Computed properties of SnTi3CGe3 (P3m1)

SnTi3CGe3 was modelled from SnSi3CGe3 (P3m1; itself made from SiGe by substitution) by replacing Si by Ti.

The geometry is from r2SCAN (our DFT code, 500 eV cutoff) under symmetry constraints. Single-point runs followed with PBEsol+SOC (VASP). Values from the hybrid HSE06 (our DFT code) and PBEsol (our DFT code) follow a separate relaxation.

Computing times, on virtual CPUs of a shared AMD EPYC server
Method | k-points | One run
r2SCAN (our DFT code) | 10×10×3 | 59 s on 1 CPU
PBEsol (our DFT code) | 10×10×3 | 36 s on 1 CPU
PBEsol+SOC (VASP) | 10×10×3 | not given
rMS-RPBEl (VASP) | 10×10×3 | not given
SCAN (VASP) | 10×10×3 | not given
HSE06 (our DFT code) | 8×8×3 | 2.1 min on 6 CPUs
PBEsol+DMFT (w2dynamics) | 12×12×2 | not given
One run is the wall time to compute the 8-atom cell from scratch, at fixed geometry with those k-points, plus any analysis of its bands, orbitals and charges, which differs between methods. DMFT's k-points and times are for primitive cells, which can have fewer atoms, and one run covers its bands and all the iterations of its loop.

The cell's proportions changed by 61% as it relaxed. A machine-learned potential finds that this structure, once disturbed, distorts and gains at least 491 meV per atom. The formation energy's elemental references include diamond-cubic C. HSE06 tends to make a metal's bands too wide and its moments too large, so a GGA is often nearer to measurement. The density of states is a broadened average over interpolated bands, and can be 20% or more from the value at the Fermi level itself.

Trigonal, P3m1 (No. 156), with a = 3.191 Å, c = 16.852 Å
C 1a (0, 0, 0.5113)
Ti 1a (0, 0, 0.1785), 1b (1/3, 2/3, 0.9036), 1a (0, 0, 0.6273)
Ge 1b (1/3, 2/3, 0.2950), 1a (0, 0, 0.0274), 1b (1/3, 2/3, 0.7531)
Sn 1b (1/3, 2/3, 0.4538)

At 0 K, r2SCAN finds it unstable, with imaginary vibration at the zone centre (down to 92i cm⁻¹). In r2SCAN it is unstable against its elements.

Property | r2SCAN | HSE06 | PBEsol | PBEsol+SOC
Formation energy (eV/atom) | 0.374 | 0.390 | 0.337 | n/a
Volume per atom (Å³) | 18.57 | 18.37 | 18.09 | n/a
Density of states at E_F (states/eV per atom) | 0.61 | 0.47 | 0.70 | 0.73
Highest phonon at Γ (cm⁻¹) | 720 | 737 | 725 | n/a

It has no band gap in r2SCAN, and the states at the Fermi level are mainly Ti d. It has none in HSE06 either. Dynamical mean-field theory (PBEsol+DMFT in w2dynamics; U = 3.7 eV and J = 0.57 eV on Ti d) describes the paramagnet at 600 K. Such results depend on U and J. The paramagnet is a Fermi liquid. It has a mass enhancement of 1.2 and no large unscreened d moment.